Relaxed structures: PbSnSTe

The Sn and Pb atoms of PbSnSTe were arranged in different patterns on the sites that they share. All patterns used one cell of 16 atoms with 8 of these sites, and the atoms and the lattice relaxed.

PbSnSTe (P2/m), relaxed in PBEsol (GPAW):
{"group": "P2/m", "cell": {"a": 7.427, "b": 4.305, "c": 7.456, "beta": 109.55}, "sites": [["Pb", "2m", 0.2787, 0, 0.259], ["S", "1d", 0.5, 0, 0], ["S", "1h", 0.5, 0.5, 0.5], ["Sn", "2n", 0.2752, 0.5, 0.759], ["Te", "1b", 0, 0.5, 0], ["Te", "1c", 0, 0, 0.5]]}
